Relaxed structures: LiYGa4

The amount of Hf in LiYGa4 was varied, by putting it in place of one Y atom in cells of 36 and 24 atoms. In each cell the atoms and the lattice relaxed.

LiYGa4 (P-6m2), relaxed in r2SCAN (VASP):
{"group": "P-6m2", "cell": {"a": 4.292, "c": 6.908}, "sites": [["Ga", "2h", "1/3", "2/3", 0.3109], ["Ga", "2i", "2/3", "1/3", 0.2238], ["Li", "1b", 0, 0, 0.5], ["Y", "1a", 0, 0, 0]]}

Hf substituting for Y in LiYGa4 (P-6m2), 16.7% Hf, relaxed in r2SCAN (VASP):
{"group": "P-62m", "cell": {"a": 7.432, "c": 13.658}, "sites": [["Ga", "6i", 0, 0.333, 0.3432], ["Ga", "6i", 0, 0.3377, 0.1525], ["Ga", "6i", 0, 0.6662, 0.3862], ["Ga", "6i", 0, 0.677, 0.1082], ["Hf", "1a", 0, 0, 0], ["Li", "2e", 0, 0, 0.2458], ["Li", "4h", "1/3", "2/3", 0.2483], ["Y", "1b", 0, 0, 0.5], ["Y", "2c", "1/3", "2/3", 0], ["Y", "2d", "1/3", "2/3", 0.5]]}

Hf substituting for Y in LiYGa4 (P-6m2), 16.7% Hf, relaxed in PBE (GPAW):
{"group": "P-62m", "cell": {"a": 7.559, "c": 13.648}, "sites": [["Ga", "6i", 0, 0.3326, 0.3449], ["Ga", "6i", 0, 0.3388, 0.1515], ["Ga", "6i", 0, 0.666, 0.3871], ["Ga", "6i", 0, 0.6769, 0.1082], ["Hf", "1a", 0, 0, 0], ["Li", "2e", 0, 0, 0.2447], ["Li", "4h", "1/3", "2/3", 0.2491], ["Y", "1b", 0, 0, 0.5], ["Y", "2c", "1/3", "2/3", 0], ["Y", "2d", "1/3", "2/3", 0.5]]}

Hf substituting for Y in LiYGa4 (P-6m2), 25% Hf, relaxed in r2SCAN (VASP):
{"group": "Fmm2", "cell": {"a": 8.557, "b": 13.622, "c": 14.854}, "sites": [["Ga", "8c", 0, 0.113, 0.3329], ["Ga", "8c", 0, 0.1134, 0.8365], ["Ga", "8c", 0, 0.1515, 0.6652], ["Ga", "8c", 0, 0.157, 0.1666], ["Ga", "16e", 0.2429, 0.1079, 0.0817], ["Ga", "16e", 0.2491, 0.1544, 0.4176], ["Hf", "4a", 0, 0, 0.9974], ["Li", "8b", 0.25, 0.25, 0.2505], ["Li", "8c", 0, 0.2474, 0.0003], ["Y", "4a", 0, 0, 0.4988], ["Y", "8d", 0.2497, 0, 0.7513]]}

Hf substituting for Y in LiYGa4 (P-6m2), 25% Hf, relaxed in PBE (GPAW):
{"group": "Fmm2", "cell": {"a": 8.709, "b": 13.616, "c": 15.112}, "sites": [["Ga", "8c", 0, 0.1114, 0.3329], ["Ga", "8c", 0, 0.1123, 0.8364], ["Ga", "8c", 0, 0.1503, 0.6654], ["Ga", "8c", 0, 0.1556, 0.1668], ["Ga", "16e", 0.2438, 0.1086, 0.0818], ["Ga", "16e", 0.2488, 0.153, 0.4174], ["Hf", "4a", 0, 0, 0.9988], ["Li", "8b", 0.25, 0.25, 0.2502], ["Li", "8c", 0, 0.2473, 0], ["Y", "4a", 0, 0, 0.4994], ["Y", "8d", 0.2498, 0, 0.7506]]}
